Relaxed structures: In4Te2SeS

The Se and Te atoms of In4Te2SeS were arranged in different patterns on the sites that they share. All patterns used one cell of 16 atoms with 6 of these sites, and the atoms and the lattice relaxed.

In4Te2SeS (P3m1), P3m1 order with 25% unlike pairs, relaxed in PBE+D3(BJ) (VASP):
{"group": "P3m1", "cell": {"a": 4.153, "c": 16.797}, "sites": [["In", "1b", "1/3", "2/3", 0.4152], ["In", "1b", "1/3", "2/3", 0.5811], ["In", "1c", "2/3", "1/3", 0.0745], ["In", "1c", "2/3", "1/3", 0.9081], ["S", "1a", 0, 0, 0.8471], ["Se", "1c", "2/3", "1/3", 0.342], ["Te", "1a", 0, 0, 0.1629], ["Te", "1c", "2/3", "1/3", 0.6691]]}

In4Te2SeS (P3m1), P3m1 order with 12% unlike pairs, relaxed in PBE+D3(BJ) (VASP):
{"group": "P3m1", "cell": {"a": 4.154, "c": 33.513}, "sites": [["In", "1b", "1/3", "2/3", 0.2116], ["In", "1b", "1/3", "2/3", 0.2948], ["In", "1b", "1/3", "2/3", 0.6984], ["In", "1b", "1/3", "2/3", 0.7817], ["In", "1c", "2/3", "1/3", 0.048], ["In", "1c", "2/3", "1/3", 0.4656], ["In", "1c", "2/3", "1/3", 0.549], ["In", "1c", "2/3", "1/3", 0.9646], ["S", "1a", 0, 0, 0.0783], ["S", "1a", 0, 0, 0.5792], ["Se", "1c", "2/3", "1/3", 0.3314], ["Se", "1c", "2/3", "1/3", 0.6624], ["Te", "1a", 0, 0, 0.4212], ["Te", "1a", 0, 0, 0.9201], ["Te", "1c", "2/3", "1/3", 0.1675], ["Te", "1c", "2/3", "1/3", 0.8262]]}

In4Te2SeS (P3m1), P3m1 order with 0% unlike pairs, relaxed in PBE+D3(BJ) (VASP):
{"group": "P3m1", "cell": {"a": 4.155, "c": 16.712}, "sites": [["In", "1b", "1/3", "2/3", 0.4011], ["In", "1b", "1/3", "2/3", 0.568], ["In", "1c", "2/3", "1/3", 0.1023], ["In", "1c", "2/3", "1/3", 0.935], ["S", "1a", 0, 0, 0.1623], ["Se", "1c", "2/3", "1/3", 0.3286], ["Te", "1a", 0, 0, 0.8455], ["Te", "1c", "2/3", "1/3", 0.6571]]}
